Relaxed structures: InAlO3

In InAlO3, every In atom was replaced by Sc, Ga or Lu. Each began in the structure of InAlO3, and the atoms and the lattice relaxed within its symmetry.

InAlO3 (R3m), relaxed in vdW-DF2 (SIESTA):
{"group": "R3m", "cell": {"a": 3.338, "c": 18.51}, "sites": [["Al", "3a", 0, 0, 0.6938], ["In", "3a", 0, 0, 0.193], ["O", "3a", 0, 0, 0.028], ["O", "3a", 0, 0, 0.5892], ["O", "3a", 0, 0, 0.799]]}

ScAlO3 (R3m), relaxed in PBE (VASP):
{"group": "R3m", "cell": {"a": 3.231, "c": 17.669}, "sites": [["Al", "3a", 0, 0, 0.6932], ["O", "3a", 0, 0, 0.0311], ["O", "3a", 0, 0, 0.5867], ["O", "3a", 0, 0, 0.8019], ["Sc", "3a", 0, 0, 0.1901]]}

ScAlO3 (R3m), relaxed in vdW-DF2 (SIESTA):
{"group": "R3m", "cell": {"a": 3.265, "c": 18.043}, "sites": [["Al", "3a", 0, 0, 0.6931], ["O", "3a", 0, 0, 0.0306], ["O", "3a", 0, 0, 0.5866], ["O", "3a", 0, 0, 0.8021], ["Sc", "3a", 0, 0, 0.1906]]}

GaAlO3 (R3m), relaxed in PBE (VASP):
{"group": "R3m", "cell": {"a": 3.103, "c": 17.75}, "sites": [["Al", "3a", 0, 0, 0.6936], ["Ga", "3a", 0, 0, 0.1934], ["O", "3a", 0, 0, 0.0276], ["O", "3a", 0, 0, 0.5844], ["O", "3a", 0, 0, 0.804]]}

LuAlO3 (R3m), relaxed in PBE (VASP):
{"group": "R3m", "cell": {"a": 3.383, "c": 17.658}, "sites": [["Al", "3a", 0, 0, 0.6934], ["Lu", "3a", 0, 0, 0.1886], ["O", "3a", 0, 0, 0.0329], ["O", "3a", 0, 0, 0.5888], ["O", "3a", 0, 0, 0.7993]]}

GaAlO3 (R3m), held on the lattice of InAlO3, relaxed in PBE (VASP):
{"group": "R3m", "cell": {"a": 3.276, "c": 18.15}, "sites": [["Al", "3a", 0, 0, 0.6933], ["Ga", "3a", 0, 0, 0.1929], ["O", "3a", 0, 0, 0.028], ["O", "3a", 0, 0, 0.5839], ["O", "3a", 0, 0, 0.805]]}
